Cd3Br4Cl2 (P-1)

Cd3Br4Cl2 was derived from CdCl2 (R-3m) by replacing 66.7% of the Cl by Br in an ordered pattern.

How was it computed?
VASP relaxed the cell in r2SCAN+D3(BJ), with PBE PAW potentials (Cl, Br, Cd), a 450 eV cutoff, Gaussian smearing of 0.02 eV. That geometry also served for the hybrid HSE06@PBE (GPAW).

Computing times, on virtual CPUs of a shared Intel Xeon server
Method | k-points | One run
r2SCAN+D3(BJ) (VASP) | 4×5×5 | not given
r2SCAN+D4 (VASP) | 4×5×5 | not given
HSE06@PBE (GPAW) | 3×3×3 | 2.9 min on 4 CPUs
One run is the wall time to compute the 9-atom cell from scratch, at fixed geometry with those k-points, plus any analysis of its bands, orbitals and charges, which differs between methods.

The formation energy's elemental references include the Br2 molecule.

What does the calculation predict?
Method | Band gap (eV) | Formation energy (eV/atom) | Volume per atom (Å³) | Harmonic-mean electron mass (m_e)
r2SCAN+D3(BJ) | 3.49 | −1.278 | 27.68 | 0.317
HSE06@PBE | 3.98 | n/a | n/a | n/a

In r2SCAN+D3(BJ) the gap is indirect; the valence edge is mainly Br p. Local-orbital LDA in the program GPAW disagrees on the harmonic-mean electron mass, giving 0.418 m_e.

What is known of its stability?
At 0 K, the machine-learned potential PET-OMat-S+D3(BJ) finds no imaginary vibration in a supercell of 72 atoms.

Where are the atoms?
The crystal is triclinic (P-1). Its primitive cell in JSON:
{"lattice_angstrom": [[-0.0322, 2.2936, -6.1857], [0.0037, 6.8259, -0.0211], [5.9043, -3.4097, 0.044]], "species": ["Br", "Br", "Br", "Br", "Cl", "Cl", "Cd", "Cd", "Cd"], "fractional": [[0.7446, 0.7501, 0.9955], [0.7447, 0.0882, 0.6648], [0.2554, 0.2499, 0.0045], [0.2553, 0.9118, 0.3352], [0.7707, 0.4085, 0.3311], [0.2293, 0.5915, 0.6689], [0.0, 0.0, 0.0], [0.0031, 0.335, 0.664], [0.9969, 0.665, 0.336]]}